Relaxed structures: Nb3WCN3

In Nb3WCN3, one N atom in 12 (site 1 of 3) was replaced by B or O. All runs used one cell of 32 atoms, in which the atoms and the lattice relaxed.

Nb3WCN3 (P3m1), relaxed in HSE06:
{"group": "P3m1", "cell": {"a": 2.925, "c": 11.436}, "sites": [["C", "1b", "1/3", "2/3", 0.0086], ["N", "1b", "1/3", "2/3", 0.2466], ["N", "1b", "1/3", "2/3", 0.4978], ["N", "1b", "1/3", "2/3", 0.7477], ["Nb", "1c", "2/3", "1/3", 0.3743], ["Nb", "1c", "2/3", "1/3", 0.6245], ["Nb", "1c", "2/3", "1/3", 0.8757], ["W", "1c", "2/3", "1/3", 0.1248]]}

B substituting for N (site 1 of 3) in Nb3WCN3 (P3m1), 1 in 12, relaxed in r2SCAN:
{"group": "P3m1", "cell": {"a": 5.911, "c": 11.498}, "sites": [["B", "1a", 0, 0, 0.2509], ["C", "1a", 0, 0, 0.9909], ["C", "3d", 0.501, 0.002, 0.9902], ["N", "1a", 0, 0, 0.5035], ["N", "1a", 0, 0, 0.754], ["N", "3d", 0.0004, 0.5002, 0.7539], ["N", "3d", 0.0013, 0.5006, 0.2515], ["N", "3d", 0.5016, 0.0032, 0.5039], ["Nb", "1c", "2/3", "1/3", 0.1243], ["Nb", "1c", "2/3", "1/3", 0.3753], ["Nb", "1c", "2/3", "1/3", 0.6258], ["Nb", "3d", 0.1666, 0.3331, 0.6259], ["Nb", "3d", 0.1676, 0.3351, 0.3752], ["Nb", "3d", 0.1677, 0.3355, 0.1242], ["W", "1c", "2/3", "1/3", 0.8753], ["W", "3d", 0.1665, 0.333, 0.8752]]}

B substituting for N (site 1 of 3) in Nb3WCN3 (P3m1), 1 in 12, relaxed in PBEsol:
{"group": "P3m1", "cell": {"a": 5.876, "c": 11.426}, "sites": [["B", "1a", 0, 0, 0.2509], ["C", "1a", 0, 0, 0.992], ["C", "3d", 0.501, 0.0019, 0.9911], ["N", "1a", 0, 0, 0.5027], ["N", "1a", 0, 0, 0.7536], ["N", "3d", 0.0005, 0.5003, 0.7535], ["N", "3d", 0.001, 0.5005, 0.2515], ["N", "3d", 0.5015, 0.003, 0.5034], ["Nb", "1c", "2/3", "1/3", 0.1246], ["Nb", "1c", "2/3", "1/3", 0.3753], ["Nb", "1c", "2/3", "1/3", 0.6258], ["Nb", "3d", 0.1666, 0.3332, 0.6258], ["Nb", "3d", 0.1678, 0.3356, 0.3756], ["Nb", "3d", 0.168, 0.3359, 0.1242], ["W", "1c", "2/3", "1/3", 0.8751], ["W", "3d", 0.1665, 0.333, 0.875]]}

B substituting for N (site 1 of 3) in Nb3WCN3 (P3m1), 1 in 12, relaxed in HSE06:
{"group": "P3m1", "cell": {"a": 5.876, "c": 11.436}, "sites": [["B", "1a", 0, 0, 0.251], ["C", "1a", 0, 0, 0.9912], ["C", "3d", 0.5012, 0.0023, 0.9904], ["N", "1a", 0, 0, 0.5035], ["N", "1a", 0, 0, 0.7538], ["N", "3d", 0.0003, 0.5002, 0.7537], ["N", "3d", 0.0008, 0.5004, 0.2515], ["N", "3d", 0.5017, 0.0034, 0.504], ["Nb", "1c", "2/3", "1/3", 0.1246], ["Nb", "1c", "2/3", "1/3", 0.3753], ["Nb", "1c", "2/3", "1/3", 0.6257], ["Nb", "3d", 0.1666, 0.3331, 0.6257], ["Nb", "3d", 0.1676, 0.3351, 0.1244], ["Nb", "3d", 0.1676, 0.3352, 0.3752], ["W", "1c", "2/3", "1/3", 0.875], ["W", "3d", 0.1665, 0.3331, 0.875]]}

O substituting for N (site 1 of 3) in Nb3WCN3 (P3m1), 1 in 12, relaxed in r2SCAN:
{"group": "P3m1", "cell": {"a": 5.883, "c": 11.512}, "sites": [["C", "1a", 0, 0, 0.9919], ["C", "3d", 0.0005, 0.5002, 0.9919], ["N", "1a", 0, 0, 0.5013], ["N", "1a", 0, 0, 0.7536], ["N", "3d", 0.0006, 0.5003, 0.2524], ["N", "3d", 0.0011, 0.5005, 0.5014], ["N", "3d", 0.5001, 0.0002, 0.7536], ["Nb", "1c", "2/3", "1/3", 0.1237], ["Nb", "1c", "2/3", "1/3", 0.3756], ["Nb", "1c", "2/3", "1/3", 0.6263], ["Nb", "3d", 0.1666, 0.3332, 0.6263], ["Nb", "3d", 0.1679, 0.3358, 0.1221], ["Nb", "3d", 0.1682, 0.3363, 0.3769], ["O", "1a", 0, 0, 0.2524], ["W", "1c", "2/3", "1/3", 0.8753], ["W", "3d", 0.1666, 0.3332, 0.8753]]}

O substituting for N (site 1 of 3) in Nb3WCN3 (P3m1), 1 in 12, relaxed in PBEsol:
{"group": "P3m1", "cell": {"a": 5.85, "c": 11.44}, "sites": [["C", "1a", 0, 0, 0.9927], ["C", "3d", 0.0005, 0.5003, 0.9927], ["N", "1a", 0, 0, 0.5012], ["N", "1a", 0, 0, 0.7531], ["N", "3d", 0.0006, 0.5003, 0.2522], ["N", "3d", 0.001, 0.5005, 0.5013], ["N", "3d", 0.5001, 0.0002, 0.7532], ["Nb", "1c", "2/3", "1/3", 0.124], ["Nb", "1c", "2/3", "1/3", 0.3756], ["Nb", "1c", "2/3", "1/3", 0.6262], ["Nb", "3d", 0.1666, 0.3332, 0.6262], ["Nb", "3d", 0.1678, 0.3357, 0.1226], ["Nb", "3d", 0.1681, 0.3361, 0.3768], ["O", "1a", 0, 0, 0.2523], ["W", "1c", "2/3", "1/3", 0.8751], ["W", "3d", 0.1666, 0.3332, 0.8751]]}

O substituting for N (site 1 of 3) in Nb3WCN3 (P3m1), 1 in 12, relaxed in HSE06:
{"group": "P3m1", "cell": {"a": 5.85, "c": 11.442}, "sites": [["C", "1a", 0, 0, 0.9923], ["C", "3d", 0.0005, 0.5002, 0.9923], ["N", "1a", 0, 0, 0.5012], ["N", "1a", 0, 0, 0.7532], ["N", "3d", 0.0007, 0.5003, 0.2526], ["N", "3d", 0.0011, 0.5005, 0.5013], ["N", "3d", 0.5001, 0.0002, 0.7532], ["Nb", "1c", "2/3", "1/3", 0.1239], ["Nb", "1c", "2/3", "1/3", 0.3756], ["Nb", "1c", "2/3", "1/3", 0.6261], ["Nb", "3d", 0.1666, 0.3332, 0.6261], ["Nb", "3d", 0.1679, 0.3358, 0.1224], ["Nb", "3d", 0.1681, 0.3362, 0.3769], ["O", "1a", 0, 0, 0.2526], ["W", "1c", "2/3", "1/3", 0.8752], ["W", "3d", 0.1666, 0.3332, 0.8752]]}
